Relaxed structures: GeO2

One point defect at a time was put into GeO2: Ge vacancy; H interstitial. The perfect cell has 24 atoms. Its lattice was held, and the atoms relaxed.

A neutral H interstitial in GeO2 (P42/mnm), 24-atom cell, relaxed in LDA (GPAW):
25
Lattice="-4.3902 4.3902 0 -4.3902 -4.3902 0 0 4.3902 5.7491" pbc="T T T"
Ge -4.384 -4.311 0.016
O -5.8 -1.227 0.016
O -1.388 -1.204 0.003
O -7.364 1.347 0.013
O -3.017 1.315 0.008
Ge -4.427 0.073 0.08
O -0.82 0.986 1.432
O -3.591 3.543 1.444
O -3.591 -0.848 1.469
O -5.211 0.986 1.481
Ge -6.599 2.265 1.457
Ge -2.209 2.265 1.456
Ge -4.427 4.463 2.833
Ge -4.384 0.079 2.897
O -7.407 1.315 2.905
O -2.974 1.347 2.9
O -5.8 3.163 2.897
O -1.388 3.186 2.91
O -5.13 1.095 4.331
Ge -2.065 2.201 4.331
Ge -6.669 2.261 4.331
H -4.294 2.522 4.331
O -3.677 3.355 4.331
O -7.998 3.563 4.331
O -5.152 5.308 4.331
